Relaxed structures: Sn5Si7

In Sn5Si7, one Si atom in 14 (site 3 of 7) was replaced by Co, As or Sb. All runs used one cell of 24 atoms, in which the atoms and the lattice relaxed.

Sn5Si7 (Pmm2), relaxed in BEEF-vdW (VASP):
{"group": "Pmm2", "cell": {"a": 4.195, "b": 4.198, "c": 18.124}, "sites": [["Si", "1a", 0, 0, 0.9117], ["Si", "1b", 0, 0.5, 0.357], ["Si", "1b", 0, 0.5, 0.6696], ["Si", "1b", 0, 0.5, 0.9814], ["Si", "1c", 0.5, 0, 0.4972], ["Si", "1d", 0.5, 0.5, 0.4273], ["Si", "1d", 0.5, 0.5, 0.7391], ["Sn", "1a", 0, 0, 0.2712], ["Sn", "1a", 0, 0, 0.5834], ["Sn", "1c", 0.5, 0, 0.1692], ["Sn", "1c", 0.5, 0, 0.8253], ["Sn", "1d", 0.5, 0.5, 0.0676]]}

Sn5Si7 (Pmm2), relaxed in r2SCAN+rVV10 (our DFT code):
{"group": "Pmm2", "cell": {"a": 4.145, "b": 4.148, "c": 17.833}, "sites": [["Si", "1a", 0, 0, 0.9125], ["Si", "1b", 0, 0.5, 0.3552], ["Si", "1b", 0, 0.5, 0.6696], ["Si", "1b", 0, 0.5, 0.9829], ["Si", "1c", 0.5, 0, 0.497], ["Si", "1d", 0.5, 0.5, 0.4262], ["Si", "1d", 0.5, 0.5, 0.7398], ["Sn", "1a", 0, 0, 0.2696], ["Sn", "1a", 0, 0, 0.5833], ["Sn", "1c", 0.5, 0, 0.1691], ["Sn", "1c", 0.5, 0, 0.8261], ["Sn", "1d", 0.5, 0.5, 0.0688]]}

Sn5Si7 (Pmm2), relaxed in HSE06 (our DFT code):
{"group": "Pmm2", "cell": {"a": 4.152, "b": 4.152, "c": 17.868}, "sites": [["Si", "1a", 0, 0, 0.5029], ["Si", "1b", 0, 0.5, 0.0874], ["Si", "1c", 0.5, 0, 0.2599], ["Si", "1c", 0.5, 0, 0.5741], ["Si", "1d", 0.5, 0.5, 0.0166], ["Si", "1d", 0.5, 0.5, 0.3306], ["Si", "1d", 0.5, 0.5, 0.6453], ["Sn", "1a", 0, 0, 0.1736], ["Sn", "1a", 0, 0, 0.8309], ["Sn", "1b", 0, 0.5, 0.4168], ["Sn", "1b", 0, 0.5, 0.7308], ["Sn", "1c", 0.5, 0, 0.9311]]}

Co substituting for Si (site 3 of 7) in Sn5Si7 (Pmm2), 1 in 14, spin-polarized, relaxed in r2SCAN (our DFT code):
24
Lattice="4.0749 4.1944 0 4.0749 -4.1944 0 4.0749 0 -17.7729" pbc="T T T"
Sn 8.15 -2.107 -16.53
Sn 8.15 2.107 -16.53
Sn 8.15 0 -14.757
Sn 4.075 0 -14.74
Sn 6.122 0 -12.833
Sn 10.178 0 -12.833
Si 6.112 -2.097 -11.298
Si 6.112 2.097 -11.298
Si 8.15 -2.09 -9.995
Si 8.15 2.09 -9.995
Co 4.075 0 -9.201
Si 8.15 0 -8.901
Sn 2.227 0 -7.541
Sn 5.923 0 -7.541
Si 6.112 -2.097 -5.973
Si 6.112 2.097 -5.973
Si 4.075 -2.131 -4.7
Si 4.075 2.131 -4.7
Sn 4.075 0 -3.194
Sn 8.15 0 -3.136
Si 2.052 0 -1.579
Si 6.098 0 -1.579
Si 6.112 -2.097 -0.338
Si 6.112 2.097 -0.338

Co substituting for Si (site 3 of 7) in Sn5Si7 (Pmm2), 1 in 14, spin-polarized, relaxed in PBEsol (our DFT code):
24
Lattice="4.05 4.1834 0 4.05 -4.1834 0 4.05 0 -17.6792" pbc="T T T"
Sn 8.1 -2.107 -16.441
Sn 8.1 2.107 -16.441
Sn 8.1 0 -14.677
Sn 4.05 0 -14.647
Sn 6.089 0 -12.736
Sn 10.111 0 -12.736
Si 6.075 -2.092 -11.207
Si 6.075 2.092 -11.207
Si 8.1 -2.093 -9.914
Si 8.1 2.093 -9.914
Co 4.05 0 -9.19
Si 8.1 0 -8.848
Sn 2.254 0 -7.524
Sn 5.846 0 -7.524
Si 6.075 -2.092 -5.959
Si 6.075 2.092 -5.959
Si 4.05 -2.135 -4.69
Si 4.05 2.135 -4.69
Sn 4.05 0 -3.203
Sn 8.1 0 -3.121
Si 2.047 0 -1.574
Si 6.053 0 -1.574
Si 6.075 -2.092 -0.347
Si 6.075 2.092 -0.347

Co substituting for Si (site 3 of 7) in Sn5Si7 (Pmm2), 1 in 14, spin-polarized, relaxed in BEEF-vdW (VASP):
24
Lattice="4.1023 4.2385 0 4.1023 -4.2385 0 4.1023 0 -18.0444" pbc="T T T"
Sn 8.205 -2.131 -16.808
Sn 8.205 2.131 -16.808
Sn 4.102 0 -14.966
Sn 8.205 0 -14.988
Sn 6.165 0 -12.999
Sn 10.244 0 -12.999
Si 6.153 -2.119 -11.437
Si 6.153 2.119 -11.437
Si 8.205 -2.109 -10.131
Si 8.205 2.109 -10.131
Co 4.102 0 -9.346
Si 8.205 0 -9.048
Sn 2.249 0 -7.644
Sn 5.956 0 -7.644
Si 6.153 -2.119 -6.058
Si 6.153 2.119 -6.058
Si 4.102 -2.156 -4.78
Si 4.102 2.156 -4.78
Sn 4.102 0 -3.256
Sn 8.205 0 -3.194
Si 2.067 0 -1.616
Si 6.138 0 -1.616
Si 6.153 -2.119 -0.372
Si 6.153 2.119 -0.372

Co substituting for Si (site 3 of 7) in Sn5Si7 (Pmm2), 1 in 14, spin-polarized, relaxed in r2SCAN+rVV10 (our DFT code):
24
Lattice="4.0611 4.1803 0 4.0611 -4.1803 0 4.0611 0 -17.7178" pbc="T T T"
Sn 8.122 -2.1 -16.476
Sn 8.122 2.1 -16.476
Sn 4.061 0 -14.69
Sn 8.122 0 -14.709
Sn 6.102 0 -12.792
Sn 10.143 0 -12.792
Si 6.092 -2.09 -11.261
Si 6.092 2.09 -11.261
Si 8.122 -2.082 -9.962
Si 8.122 2.082 -9.962
Co 4.061 0 -9.182
Si 8.122 0 -8.867
Sn 2.23 0 -7.522
Sn 5.892 0 -7.522
Si 6.092 -2.09 -5.957
Si 6.092 2.09 -5.957
Si 4.061 -2.126 -4.687
Si 4.061 2.126 -4.687
Sn 4.061 0 -3.188
Sn 8.122 0 -3.125
Si 2.047 0 -1.573
Si 6.075 0 -1.573
Si 6.092 -2.09 -0.336
Si 6.092 2.09 -0.336

As substituting for Si (site 3 of 7) in Sn5Si7 (Pmm2), 1 in 14, relaxed in r2SCAN (our DFT code):
24
Lattice="4.1843 4.2076 0 4.1843 -4.2076 0 4.1843 0 -17.6878" pbc="T T T"
Sn 8.369 -2.102 -16.471
Sn 8.369 2.102 -16.471
Sn 4.184 0 -14.693
Sn 8.369 0 -14.688
Sn 6.277 0 -12.898
Sn 10.461 0 -12.898
Si 6.276 -2.104 -11.387
Si 6.276 2.104 -11.387
Si 8.369 -2.042 -10.177
Si 8.369 2.042 -10.177
As 4.184 0 -8.92
Si 8.369 0 -8.945
Sn 2.029 0 -7.348
Sn 6.34 0 -7.348
Si 6.277 -2.104 -5.836
Si 6.277 2.104 -5.836
Si 4.184 -2.107 -4.606
Si 4.184 2.107 -4.606
Sn 4.184 0 -3.081
Sn 8.369 0 -3.077
Si 2.093 0 -1.547
Si 6.276 0 -1.547
Si 6.277 -2.104 -0.311
Si 6.277 2.104 -0.311

As substituting for Si (site 3 of 7) in Sn5Si7 (Pmm2), 1 in 14, relaxed in PBEsol (our DFT code):
24
Lattice="4.1699 4.199 0 4.1699 -4.199 0 4.1699 0 -17.6048" pbc="T T T"
Sn 8.34 -2.101 -16.398
Sn 8.34 2.101 -16.398
Sn 4.17 0 -14.62
Sn 8.34 0 -14.625
Sn 6.26 0 -12.831
Sn 10.42 0 -12.831
Si 6.255 -2.099 -11.329
Si 6.255 2.099 -11.329
Si 8.34 -2.045 -10.127
Si 8.34 2.045 -10.127
As 4.17 0 -8.88
Si 8.34 0 -8.912
Sn 2.019 0 -7.313
Sn 6.321 0 -7.313
Si 6.255 -2.099 -5.807
Si 6.255 2.099 -5.807
Si 4.17 -2.103 -4.585
Si 4.17 2.103 -4.585
Sn 4.17 0 -3.068
Sn 8.34 0 -3.064
Si 2.086 0 -1.538
Si 6.254 0 -1.538
Si 6.255 -2.099 -0.316
Si 6.255 2.099 -0.316

As substituting for Si (site 3 of 7) in Sn5Si7 (Pmm2), 1 in 14, relaxed in BEEF-vdW (VASP):
24
Lattice="4.2197 4.2544 0 4.2197 -4.2544 0 4.2197 0 -17.9814" pbc="T T T"
Sn 8.439 -2.12 -16.769
Sn 8.439 2.12 -16.769
Sn 4.22 0 -14.954
Sn 8.439 0 -14.933
Sn 6.322 0 -13.099
Sn 10.557 0 -13.099
Si 6.33 -2.127 -11.563
Si 6.33 2.127 -11.563
Si 8.439 -2.051 -10.338
Si 8.439 2.051 -10.338
As 4.22 0 -9.068
Si 8.439 0 -9.085
Sn 2.042 0 -7.453
Sn 6.397 0 -7.453
Si 6.33 -2.127 -5.919
Si 6.33 2.127 -5.919
Si 4.22 -2.127 -4.682
Si 4.22 2.127 -4.682
Sn 4.22 0 -3.133
Sn 8.439 0 -3.136
Si 2.108 0 -1.578
Si 6.331 0 -1.578
Si 6.33 -2.127 -0.343
Si 6.33 2.127 -0.343

As substituting for Si (site 3 of 7) in Sn5Si7 (Pmm2), 1 in 14, relaxed in r2SCAN+rVV10 (our DFT code):
24
Lattice="4.1712 4.1945 0 4.1712 -4.1945 0 4.1712 0 -17.6181" pbc="T T T"
Sn 8.342 -2.096 -16.405
Sn 8.342 2.096 -16.405
Sn 4.171 0 -14.633
Sn 8.342 0 -14.63
Sn 6.258 0 -12.845
Sn 10.427 0 -12.845
Si 6.257 -2.097 -11.34
Si 6.257 2.097 -11.34
Si 8.342 -2.038 -10.137
Si 8.342 2.038 -10.137
As 4.171 0 -8.885
Si 8.342 0 -8.913
Sn 2.021 0 -7.322
Sn 6.321 0 -7.322
Si 6.257 -2.097 -5.814
Si 6.257 2.097 -5.814
Si 4.171 -2.101 -4.59
Si 4.171 2.101 -4.59
Sn 4.171 0 -3.07
Sn 8.342 0 -3.066
Si 2.086 0 -1.54
Si 6.256 0 -1.54
Si 6.257 -2.097 -0.31
Si 6.257 2.097 -0.31

As substituting for Si (site 3 of 7) in Sn5Si7 (Pmm2), 1 in 14, relaxed in HSE06 (our DFT code):
24
Lattice="4.1618 4.2022 0 4.1618 -4.2022 0 4.1618 0 -17.731" pbc="T T T"
Sn 8.324 -2.097 -16.504
Sn 8.324 2.097 -16.504
Sn 4.162 0 -14.736
Sn 8.324 0 -14.722
Sn 6.239 0 -12.944
Sn 10.408 0 -12.944
Si 6.243 -2.101 -11.436
Si 6.243 2.101 -11.436
Si 8.324 -2.034 -10.198
Si 8.324 2.034 -10.198
Si 8.324 0 -8.964
As 4.162 0 -8.95
Sn 2.023 0 -7.368
Sn 6.301 0 -7.368
Si 6.243 -2.101 -5.86
Si 6.243 2.101 -5.86
Si 4.162 -2.103 -4.605
Si 4.162 2.103 -4.605
Sn 4.162 0 -3.078
Sn 8.324 0 -3.076
Si 2.081 0 -1.544
Si 6.243 0 -1.544
Si 6.243 -2.101 -0.3
Si 6.243 2.101 -0.3

Sb substituting for Si (site 3 of 7) in Sn5Si7 (Pmm2), 1 in 14, relaxed in r2SCAN (our DFT code):
24
Lattice="4.2187 4.2263 0 4.2187 -4.2263 0 4.2187 0 -17.7928" pbc="T T T"
Sn 8.437 -2.085 -16.585
Sn 8.437 2.085 -16.585
Sn 4.219 0 -14.854
Sn 8.437 0 -14.766
Sn 6.288 0 -13.03
Sn 10.587 0 -13.03
Si 6.328 -2.113 -11.524
Si 6.328 2.113 -11.524
Si 8.437 -1.949 -10.338
Si 8.437 1.949 -10.338
Sb 4.219 0 -8.976
Si 8.437 0 -8.98
Sn 1.965 0 -7.3
Sn 6.472 0 -7.3
Si 6.328 -2.113 -5.795
Si 6.328 2.113 -5.795
Si 4.219 -2.092 -4.585
Si 4.219 2.092 -4.585
Sn 8.437 0 -3.086
Sn 4.219 0 -3.042
Si 2.095 0 -1.543
Si 6.342 0 -1.543
Si 6.328 -2.113 -0.308
Si 6.328 2.113 -0.308

Sb substituting for Si (site 3 of 7) in Sn5Si7 (Pmm2), 1 in 14, relaxed in PBEsol (our DFT code):
24
Lattice="4.2085 4.2131 0 4.2085 -4.2131 0 4.2085 0 -17.704" pbc="T T T"
Sn 8.417 -2.071 -16.509
Sn 8.417 2.071 -16.509
Sn 4.209 0 -14.788
Sn 8.417 0 -14.686
Sn 6.268 0 -12.962
Sn 10.566 0 -12.962
Si 6.313 -2.107 -11.462
Si 6.313 2.107 -11.462
Si 8.417 -1.948 -10.293
Si 8.417 1.948 -10.293
Sb 4.209 0 -8.927
Si 8.417 0 -8.938
Sn 1.954 0 -7.259
Sn 6.463 0 -7.259
Si 6.313 -2.107 -5.761
Si 6.313 2.107 -5.761
Si 4.209 -2.083 -4.562
Si 4.209 2.083 -4.562
Sn 8.417 0 -3.076
Sn 4.209 0 -3.02
Si 2.086 0 -1.534
Si 6.331 0 -1.534
Si 6.313 -2.107 -0.313
Si 6.313 2.107 -0.313

Sb substituting for Si (site 3 of 7) in Sn5Si7 (Pmm2), 1 in 14, relaxed in BEEF-vdW (VASP):
24
Lattice="4.2558 4.2706 0 4.2558 -4.2706 0 4.2558 0 -18.0891" pbc="T T T"
Sn 8.512 -2.099 -16.883
Sn 8.512 2.099 -16.883
Sn 4.256 0 -15.117
Sn 8.512 0 -15.007
Sn 6.333 0 -13.231
Sn 10.69 0 -13.231
Si 6.384 -2.135 -11.698
Si 6.384 2.135 -11.698
Si 8.512 -1.958 -10.502
Si 8.512 1.958 -10.502
Sb 4.256 0 -9.127
Si 8.512 0 -9.125
Sn 1.982 0 -7.411
Sn 6.53 0 -7.411
Si 6.384 -2.135 -5.883
Si 6.384 2.135 -5.883
Si 4.256 -2.112 -4.663
Si 4.256 2.112 -4.663
Sn 4.256 0 -3.097
Sn 8.512 0 -3.143
Si 2.113 0 -1.575
Si 6.399 0 -1.575
Si 6.384 -2.135 -0.337
Si 6.384 2.135 -0.337

Sb substituting for Si (site 3 of 7) in Sn5Si7 (Pmm2), 1 in 14, relaxed in r2SCAN+rVV10 (our DFT code):
24
Lattice="4.2082 4.2125 0 4.2082 -4.2125 0 4.2082 0 -17.7172" pbc="T T T"
Sn 8.416 -2.074 -16.514
Sn 8.416 2.074 -16.514
Sn 4.208 0 -14.794
Sn 8.416 0 -14.698
Sn 6.269 0 -12.974
Sn 10.564 0 -12.974
Si 6.312 -2.106 -11.473
Si 6.312 2.106 -11.473
Si 8.416 -1.943 -10.296
Si 8.416 1.943 -10.296
Sb 4.208 0 -8.937
Si 8.416 0 -8.943
Sn 1.959 0 -7.269
Sn 6.458 0 -7.269
Si 6.312 -2.106 -5.77
Si 6.312 2.106 -5.77
Si 4.208 -2.084 -4.567
Si 4.208 2.084 -4.567
Sn 8.416 0 -3.076
Sn 4.208 0 -3.027
Si 2.088 0 -1.536
Si 6.328 0 -1.536
Si 6.312 -2.106 -0.307
Si 6.312 2.106 -0.307

Sb substituting for Si (site 3 of 7) in Sn5Si7 (Pmm2), 1 in 14, relaxed in HSE06 (our DFT code):
24
Lattice="4.2158 4.2152 0 4.2158 -4.2152 0 4.2158 0 -17.7635" pbc="T T T"
Sn 8.432 -2.083 -16.556
Sn 8.432 2.083 -16.556
Sn 4.216 0 -14.82
Sn 8.432 0 -14.744
Sn 6.289 0 -13.01
Sn 10.574 0 -13.01
Si 6.324 -2.108 -11.505
Si 6.324 2.108 -11.505
Si 8.432 -1.951 -10.317
Si 8.432 1.951 -10.317
Sb 4.216 0 -8.954
Si 8.432 0 -8.964
Sn 1.963 0 -7.29
Sn 6.469 0 -7.29
Si 6.324 -2.108 -5.789
Si 6.324 2.108 -5.789
Si 4.216 -2.087 -4.581
Si 4.216 2.087 -4.581
Sn 8.432 0 -3.082
Sn 4.216 0 -3.04
Si 2.095 0 -1.545
Si 6.337 0 -1.545
Si 6.324 -2.108 -0.304
Si 6.324 2.108 -0.304
